Computed properties of Ru3Cu2 (P-3m1)

This crystal was modelled from Ru3Ni2 (P-3m1; itself made from Pt2Al3 by substitution) by replacing Ni by Cu.

Method
Quantum ESPRESSO relaxed the cell in PBE, with GBRV 1.5 ultrasoft PBE pseudopotentials, cutoffs of 45 Ry for the orbitals and 360 Ry for the density, and Gaussian smearing of 0.1 eV. That geometry also served for all-electron LDA (VWN) (FLEUR). A copy was also relaxed with the machine-learned potential MACE-MPA-0.

Computing times, on virtual CPUs of a shared server
Method | k-points | One run
PBE (Quantum ESPRESSO) | 11×11×8 | 3.6 min on 8 CPUs
LDA (VWN) (FLEUR) | 11×11×8 | not given
MACE-MPA-0 | n/a | under 1 s on 1 CPU
One run is the wall time to compute the 5-atom cell from scratch, at fixed geometry with those k-points, plus any analysis of its bands, orbitals and charges, which differs between methods.

A machine-learned potential finds that this structure, once disturbed, distorts and gains at least 403 meV per atom. The density of states is a broadened average over interpolated bands, and can be 20% or more from the value at the Fermi level itself. The spins were started parallel, and another order may lie lower.

Structure
Trigonal, P-3m1 (No. 164), with a = 4.048 Å, c = 5.040 Å
Cu 2d (1/3, 2/3, 0.143)
Ru 1a (0, 0, 0), 2d (2/3, 1/3, 0.374)

Properties
Property | Method and value
Formation energy (eV/atom) | PBE gives 0.798, MACE-MPA-0 gives 0.760
Spin moment per atom (μB) | PBE gives 0.19, LDA (VWN) gives 0.00
Volume per atom (Å³) | PBE gives 14.31, MACE-MPA-0 gives 14.39
Density of states at E_F (states/eV per atom) | PBE gives 1.43, LDA (VWN) gives 1.59

It has no band gap in PBE, and the states at the Fermi level are mainly Ru d.

Stability
At 0 K, MACE-MPA-0 finds it unstable against strain. In PBE it is unstable against its elements.